Orthorhombic SrPb2Zr3O9 from first principles

SrPb2Zr3O9 was built from CaPb2Zr3O9 (Amm2; itself made from PbZrO3 by substitution) by replacing Ca by Sr.

Method
PBEsol: plane-wave DFT (VASP), gave the structure
HSE06@PBE: hybrid DFT (GPAW), at the PBEsol geometry
MACE-MPA-0: machine-learned potential, relaxed for itself

Computing times, on virtual CPUs of a shared server
Method | k-points | One run
PBEsol (VASP) | 2×6×6 | not given
mBJ (VASP) | 2×6×6 | not given
HSE06@PBE (GPAW) | 1×4×4 | 8.2 min on 4 CPUs
MACE-MPA-0 | n/a | under 1 s on 1 CPU
One run is the wall time to compute the 15-atom cell from scratch, at fixed geometry with those k-points, plus any analysis of its bands, orbitals and charges, which differs between methods.

A machine-learned potential finds that this structure, once disturbed, distorts and gains at least 7 meV per atom. Spin-orbit coupling is left out of the properties listed below, though the crystal holds Pb.

Structure
data_SrPb2Zr3O9
_symmetry_space_group_name_H-M 'Amm2'
_symmetry_Int_Tables_number 38
_cell_length_a 12.376
_cell_length_b 5.848
_cell_length_c 5.961
_cell_angle_alpha 90
_cell_angle_beta 90
_cell_angle_gamma 90
loop_
_atom_site_label
_atom_site_fract_x
_atom_site_fract_y
_atom_site_fract_z
O1 0.1618 0.2634 0.2904
O2 0.3335 0 0.5571
O3 0 0 0.5411
O4 0.5 0.2679 0.2968
Sr1 0 0 0.9798
Zr1 0.1651 0 0.5107
Zr2 0.5 0 0.5089
Pb1 0.3331 0 0.9504

Properties
Method | Band gap (eV) | Formation energy (eV/atom) | Volume per atom (Å³) | Harmonic-mean electron mass (m_e)
PBEsol | 3.13 | −2.834 | 14.38 | 0.682
HSE06@PBE | 4.49 | n/a | n/a | n/a
MACE-MPA-0 | n/a | −2.846 | 15.13 | n/a

In PBEsol the gap is indirect; the valence edge is mainly O p; the conduction edge is mainly Pb p and O p.

Stability
At 0 K, MACE-MPA-0 finds it unstable, with imaginary vibration at the zone centre (down to 54i cm⁻¹).